Pt3SeTe5 (P31m)

The starting structure is that of PtTe2 (P-3m1), with 1/6 of the Te replaced by Se in one ordered arrangement.

r2SCAN: meta-GGA DFT (VASP), gave the structure
PBEsol: plane-wave DFT (VASP), relaxed for itself
PET-OMAD-S: machine-learned potential, relaxed for itself

Computing times, on virtual CPUs of a shared Intel Xeon server
Method | k-points | One run
r2SCAN (VASP) | 6×6×7 | 3.1 min on 2 CPUs
PBEsol (VASP) | 6×6×7 | 2 min on 1 CPU
PET-OMAD-S | n/a | under 1 s on 1 CPU
One run is the wall time to compute the 9-atom cell from scratch, at fixed geometry with those k-points, plus any analysis of its bands, orbitals and charges, which differs between methods.

The density of states is a broadened average over interpolated bands, and can be 20% or more from the value at the Fermi level itself.

Trigonal, P31m (No. 157), with a = 6.926 Å, c = 5.478 Å
Se 1a (0, 0, 0.772)
Te 3c (0, 0.6631, 0.248), 2b (1/3, 2/3, 0.745)
Pt 3c (0, 0.3295, 0.998)

Property | r2SCAN | PBEsol | PET-OMAD-S
Formation energy (eV/atom) | −0.431 | −0.406 | −0.377
Volume per atom (Å³) | 25.29 | 23.63 | 23.81
Bulk modulus (GPa) | n/a | 64 | 58
Density of states at E_F (states/eV per atom) | 0.34 | 0.38 | n/a
Shear modulus (GPa) | n/a | 37 | 18
Debye temperature from elasticity (K) | n/a | 220 | 157
Highest phonon at Γ (cm⁻¹) | n/a | 178 | 181

It has no band gap in r2SCAN, and the states at the Fermi level are mainly Pt d and Te p.

At 0 K, PBEsol finds no imaginary vibration at the zone centre.